Relaxed structures: Cd2Hg2STe3

One point defect at a time was put into Cd2Hg2STe3: Cd vacancy (next to 2 S and 2 Te); Cu interstitial; H interstitial. The perfect cell has 32 atoms. Its lattice was held, and the atoms relaxed.

A neutral Cd vacancy (next to 2 S and 2 Te) in Cd2Hg2STe3 (Pmm2), 32-atom cell, relaxed in r2SCAN:
{"group": "Fmm2", "cell": {"a": 9.091, "b": 18.192, "c": 25.34}, "sites": [["Cd", "4a", 0, 0, 0.0082], ["Cd", "4a", 0, 0, 0.2438], ["Cd", "4a", 0, 0, 0.7448], ["Cd", "8c", 0, 0.242, 0.0117], ["Cd", "8c", 0, 0.2495, 0.7473], ["Hg", "16e", 0.2336, 0.1264, 0.6102], ["Hg", "16e", 0.2494, 0.1167, 0.3829], ["S", "8c", 0, 0.1214, 0.0635], ["S", "8c", 0, 0.133, 0.556], ["Te", "8b", 0.25, 0.25, 0.181], ["Te", "8b", 0.25, 0.25, 0.4429], ["Te", "8c", 0, 0.1232, 0.8142], ["Te", "8c", 0, 0.1237, 0.3126], ["Te", "8d", 0.2248, 0, 0.4528], ["Te", "8d", 0.2486, 0, 0.6778]]}

A neutral Cd vacancy (next to 2 S and 2 Te) in Cd2Hg2STe3 (Pmm2), 32-atom cell, relaxed in PBEsol:
{"group": "Fmm2", "cell": {"a": 8.994, "b": 17.985, "c": 25.171}, "sites": [["Cd", "4a", 0, 0, 0.2551], ["Cd", "4a", 0, 0, 0.7561], ["Cd", "4a", 0, 0, 0.9932], ["Cd", "8c", 0, 0.2425, 0.9883], ["Cd", "8c", 0, 0.2489, 0.2525], ["Hg", "16e", 0.2347, 0.1265, 0.3899], ["Hg", "16e", 0.2486, 0.1166, 0.6171], ["S", "8c", 0, 0.1213, 0.9368], ["S", "8c", 0, 0.1318, 0.4444], ["Te", "8b", 0.25, 0.25, 0.0571], ["Te", "8b", 0.25, 0.25, 0.319], ["Te", "8c", 0, 0.1228, 0.1853], ["Te", "8c", 0, 0.1239, 0.6874], ["Te", "8d", 0.2205, 0, 0.5466], ["Te", "8d", 0.2485, 0, 0.3221]]}

A neutral Cu interstitial in Cd2Hg2STe3 (Pmm2), 32-atom cell, relaxed in r2SCAN:
33
Lattice="0 -9.0908 0 9.0959 -4.5454 0 0 4.5454 12.6699" pbc="T T T"
Te 8.974 -11.31 1.317
Te 4.613 -6.765 1.364
Te 9.093 -6.764 1.388
Te 4.496 -2.219 1.381
Hg 2.22 -6.763 2.79
Hg 6.745 -11.309 3.073
Hg 6.86 -6.764 3.101
Hg 2.255 -2.219 3.063
Te 6.782 -9.047 4.753
Te 2.257 -4.578 4.782
Te 6.782 -4.48 4.752
Te 2.257 0.14 4.781
Cu 1.476 -2.219 5.719
Cd 9.016 -9.144 6.441
Cd 9.017 -4.385 6.441
Cd 4.536 -9.031 6.465
Cd 4.537 -4.499 6.464
Te 0.041 -2.219 8.006
Te 4.613 -6.765 8.11
Te 4.544 -2.22 8.095
Te 0.008 2.326 8.181
Hg 2.272 -2.218 9.798
Hg 6.772 -2.219 9.825
Hg 2.357 2.327 9.791
Hg 6.816 -6.765 9.926
S 2.283 -4.487 11.106
S 6.835 -4.469 11.127
S 2.282 0.05 11.107
S 6.836 0.03 11.127
Cd 0.025 -4.517 12.355
Cd 4.546 -4.49 12.365
Cd 0.025 0.08 12.356
Cd 4.547 0.051 12.365

A neutral Cu interstitial in Cd2Hg2STe3 (Pmm2), 32-atom cell, relaxed in PBEsol:
33
Lattice="0 -8.9944 0 8.9924 -4.4972 0 0 4.4972 12.5857" pbc="T T T"
Te 8.875 -11.19 1.304
Te 4.547 -6.693 1.347
Te 8.991 -6.692 1.385
Te 4.443 -2.195 1.387
Hg 2.189 -6.693 2.805
Hg 6.682 -11.19 3.051
Hg 6.763 -6.694 3.064
Hg 2.223 -2.195 3.066
Te 6.712 -8.948 4.716
Te 2.243 -4.533 4.745
Te 6.712 -4.438 4.715
Te 2.242 0.143 4.746
Cu 1.454 -2.195 5.714
Cd 8.926 -9.027 6.392
Cd 4.497 -8.938 6.416
Cd 4.497 -4.444 6.416
Cd 8.924 -4.359 6.393
Te 4.543 -6.691 8.046
Te 0.038 -2.196 7.981
Te 4.476 -2.194 8.038
Te 0.011 2.302 8.106
Hg 6.698 -2.196 9.731
Hg 2.313 2.3 9.731
Hg 6.723 -6.693 9.824
Hg 2.249 -2.196 9.756
S 2.258 -4.446 11.035
S 6.758 -4.425 11.039
S 6.758 0.034 11.038
S 2.258 0.054 11.036
Cd 0.019 -4.472 12.278
Cd 4.503 -4.452 12.289
Cd 0.019 0.082 12.28
Cd 4.504 0.061 12.29

A neutral H interstitial in Cd2Hg2STe3 (Pmm2), 32-atom cell, relaxed in r2SCAN:
33
Lattice="0 -9.0908 0 9.0959 -4.5454 0 0 4.5454 12.6699" pbc="T T T"
Te 8.961 -11.427 1.393
Te 4.449 -6.856 1.445
Te 9.057 -6.856 1.444
Te 4.545 -2.336 1.393
Hg 2.124 -6.863 3.069
Hg 6.753 -6.915 3.065
Hg 2.286 -2.317 3.069
Hg 6.753 -2.253 3.167
Te 2.227 -4.587 4.741
Te 6.753 -4.604 4.726
Te 2.183 -0.042 4.742
Te 6.753 -9.099 4.843
Cd 9.091 -9.054 6.429
Cd 4.514 -4.577 6.391
Cd 8.992 -4.576 6.391
Cd 4.416 0.037 6.429
Te 4.343 -2.29 8.035
Te 0.067 2.255 8.035
Te 4.365 -6.801 8.131
Te 0.045 -2.256 8.13
Hg 6.753 -7.461 9.313
Hg 6.752 -2.187 9.353
Hg 2.263 -2.352 10.012
Hg 2.148 2.192 10.011
S 6.753 -0.161 11.104
S 2.15 -4.614 11.177
S 2.261 -0.068 11.177
S 6.753 -4.191 11.295
H 6.753 -3.131 12.124
Cd 4.525 -0.072 12.415
Cd 8.982 -0.072 12.415
Cd 4.338 -4.596 12.49
Cd 0.072 -0.051 12.49

A neutral H interstitial in Cd2Hg2STe3 (Pmm2), 32-atom cell, relaxed in PBEsol:
33
Lattice="0 -8.9944 0 8.9924 -4.4972 0 0 4.4972 12.5857" pbc="T T T"
Te 8.88 -11.297 1.387
Te 4.39 -6.778 1.428
Te 8.962 -6.779 1.428
Te 4.472 -2.303 1.387
Hg 6.676 -6.841 3.03
Hg 2.113 -6.792 3.068
Hg 2.246 -2.295 3.069
Hg 6.676 -2.23 3.112
Te 6.676 -4.553 4.663
Te 2.198 -4.54 4.725
Te 2.162 -0.042 4.725
Te 6.676 -9.006 4.784
Cd 4.478 -4.515 6.337
Cd 8.875 -4.515 6.337
Cd 8.966 -8.969 6.383
Cd 4.387 0.025 6.383
Te 4.33 -6.726 8.046
Te 4.344 -2.267 7.981
Te 0.03 -2.229 8.047
Te 0.017 2.23 7.981
Hg 6.676 -7.406 9.264
Hg 6.677 -2.196 9.434
Hg 2.232 -2.332 9.854
Hg 2.128 2.166 9.854
S 2.245 -0.069 11.05
S 2.115 -4.566 11.05
S 6.676 -0.14 11.066
S 6.676 -4.128 11.289
H 6.676 -3.123 12.21
Cd 4.444 -0.06 12.335
Cd 8.908 -0.06 12.336
Cd 4.24 -4.544 12.401
Cd 0.121 -0.046 12.401
